Crystal record: WMoGe2Si2 (C2/m)

The starting structure is that of WSi2 (I4/mmm), with half of the W replaced by Mo and half of the Si replaced by Ge in one ordered arrangement.

How was it computed?
We optimised the atoms and lattice with plane-wave PBE in GPAW, keeping the symmetry. For comparison we relaxed it with the machine-learned potential PET-MAD-S 1.6.

Computing times, on virtual CPUs of a shared server
Method | k-points | One run
PBE (GPAW) | 13×13×7 | 3.5 min on 8 CPUs
PET-MAD-S 1.6 | n/a | under 1 s on 1 CPU
One run is the wall time to compute the 6-atom cell from scratch, at fixed geometry with those k-points, plus any analysis of its bands, orbitals and charges, which differs between methods.

The density of states is a broadened average over interpolated bands, and can be 20% or more from the value at the Fermi level itself.

What does the calculation predict?
Formation energy (eV/atom): PBE gives −0.198, PET-MAD-S 1.6 gives −0.154
Volume per atom (Å³): PBE gives 14.51, PET-MAD-S 1.6 gives 14.15
Bulk modulus (GPa): PET-MAD-S 1.6 gives 185
Density of states at E_F (states/eV per atom): PBE gives 0.17

It has no band gap in PBE, and the states at the Fermi level are mainly W d and Mo d.

What is known of its stability?
At 0 K, PET-MAD-S 1.6 finds no imaginary vibration in a supercell of 48 atoms.

Where are the atoms?
{"space_group": "C2/m (No. 12)", "abc_angstrom": [8.722, 3.281, 6.57], "angles": [90, 112.19, 90], "sites": [["Si", "4i", 0.6625, 0, 0.3354], ["Ge", "4i", 0.3353, 0, 0.1723], ["Mo", "2c", 0, 0, 0.5], ["W", "2a", 0, 0, 0]]}